Relaxed structures: Nb3WC4

In Nb3WC4, every Nb atom was replaced by Ti, V or Hf. Each began in the structure of Nb3WC4, and the atoms and the lattice relaxed within its symmetry.

Ti3WC4 (Pm-3m), relaxed in PBEsol (Quantum ESPRESSO):
{"group": "Pm-3m", "cell": {"a": 4.296}, "sites": [["C", "1b", 0.5, 0.5, 0.5], ["C", "3d", 0, 0, 0.5], ["Ti", "3c", 0, 0.5, 0.5], ["W", "1a", 0, 0, 0]]}

Hf3WC4 (Pm-3m), held on the lattice of Nb3WC4, relaxed in PBEsol (Quantum ESPRESSO):
{"group": "Pm-3m", "cell": {"a": 4.418}, "sites": [["C", "1b", 0.5, 0.5, 0.5], ["C", "3d", 0, 0, 0.5], ["Hf", "3c", 0, 0.5, 0.5], ["W", "1a", 0, 0, 0]]}
